Relaxed structures: LaCu2Al3

One point defect at a time was put into LaCu2Al3: Al-on-Cu antisite; La vacancy. The perfect cell has 72 atoms. Its lattice was held, and the atoms relaxed.

A neutral Al-on-Cu antisite in LaCu2Al3 (P6/mmm), 72-atom cell, relaxed in r2SCAN:
{"group": "P-6m2", "cell": {"a": 10.912, "c": 12.291}, "sites": [["Al", "1a", 0, 0, 0], ["Al", "3k", 0.0837, 0.1674, 0.5], ["Al", "3k", 0.5834, 0.1668, 0.5], ["Al", "6m", 0.0831, 0.4169, 0.5], ["Al", "6n", 0.0847, 0.1693, 0.1732], ["Al", "6n", 0.5833, 0.1666, 0.1672], ["Al", "12o", 0.0835, 0.4172, 0.1664], ["Cu", "1e", "2/3", "1/3", 0], ["Cu", "2g", 0, 0, 0.3352], ["Cu", "2i", "2/3", "1/3", 0.3334], ["Cu", "3j", 0.1655, 0.3311, 0], ["Cu", "3j", 0.5002, 0.0003, 0], ["Cu", "6n", 0.0007, 0.5004, 0.3333], ["Cu", "6n", 0.1682, 0.3365, 0.3342], ["La", "1c", "1/3", "2/3", 0], ["La", "2h", "1/3", "2/3", 0.3329], ["La", "3j", 0.3356, 0.1678, 0], ["La", "6n", 0.3344, 0.1672, 0.334]]}

A neutral Al-on-Cu antisite in LaCu2Al3 (P6/mmm), 72-atom cell, relaxed in PBEsol:
{"group": "P-6m2", "cell": {"a": 10.851, "c": 12.207}, "sites": [["Al", "1a", 0, 0, 0], ["Al", "3k", 0.0838, 0.1675, 0.5], ["Al", "3k", 0.5834, 0.1668, 0.5], ["Al", "6m", 0.0831, 0.4169, 0.5], ["Al", "6n", 0.0847, 0.1693, 0.1737], ["Al", "6n", 0.5833, 0.1666, 0.1672], ["Al", "12o", 0.0835, 0.4172, 0.1663], ["Cu", "1e", "2/3", "1/3", 0], ["Cu", "2g", 0, 0, 0.3356], ["Cu", "2i", "2/3", "1/3", 0.3334], ["Cu", "3j", 0.1653, 0.3306, 0], ["Cu", "3j", 0.5002, 0.0005, 0], ["Cu", "6n", 0.0009, 0.5004, 0.3333], ["Cu", "6n", 0.1685, 0.3371, 0.3343], ["La", "1c", "1/3", "2/3", 0], ["La", "2h", "1/3", "2/3", 0.3328], ["La", "3j", 0.3356, 0.1678, 0], ["La", "6n", 0.3345, 0.1672, 0.334]]}

A neutral La vacancy in LaCu2Al3 (P6/mmm), 72-atom cell, relaxed in r2SCAN:
{"group": "P6/mmm", "cell": {"a": 10.912, "c": 12.291}, "sites": [["Al", "6k", 0, 0.2499, 0.5], ["Al", "6m", 0.25, 0.4999, 0.5], ["Al", "12n", 0, 0.2507, 0.1663], ["Al", "12o", 0.2494, 0.4989, 0.1644], ["Cu", "2c", "1/3", "2/3", 0], ["Cu", "4h", "1/3", "2/3", 0.3324], ["Cu", "6l", 0.157, 0.3141, 0], ["Cu", "12o", 0.1663, 0.3326, 0.3327], ["La", "2e", 0, 0, 0.332], ["La", "3f", 0, 0.5, 0], ["La", "6i", 0, 0.5, 0.334]]}

A neutral La vacancy in LaCu2Al3 (P6/mmm), 72-atom cell, relaxed in PBEsol:
{"group": "P6/mmm", "cell": {"a": 10.851, "c": 12.207}, "sites": [["Al", "6k", 0, 0.2499, 0.5], ["Al", "6m", 0.25, 0.5, 0.5], ["Al", "12n", 0, 0.2508, 0.1666], ["Al", "12o", 0.2495, 0.4989, 0.1642], ["Cu", "2c", "1/3", "2/3", 0], ["Cu", "4h", "1/3", "2/3", 0.3323], ["Cu", "6l", 0.1574, 0.3147, 0], ["Cu", "12o", 0.1664, 0.3329, 0.3328], ["La", "2e", 0, 0, 0.3324], ["La", "3f", 0, 0.5, 0], ["La", "6i", 0, 0.5, 0.3341]]}
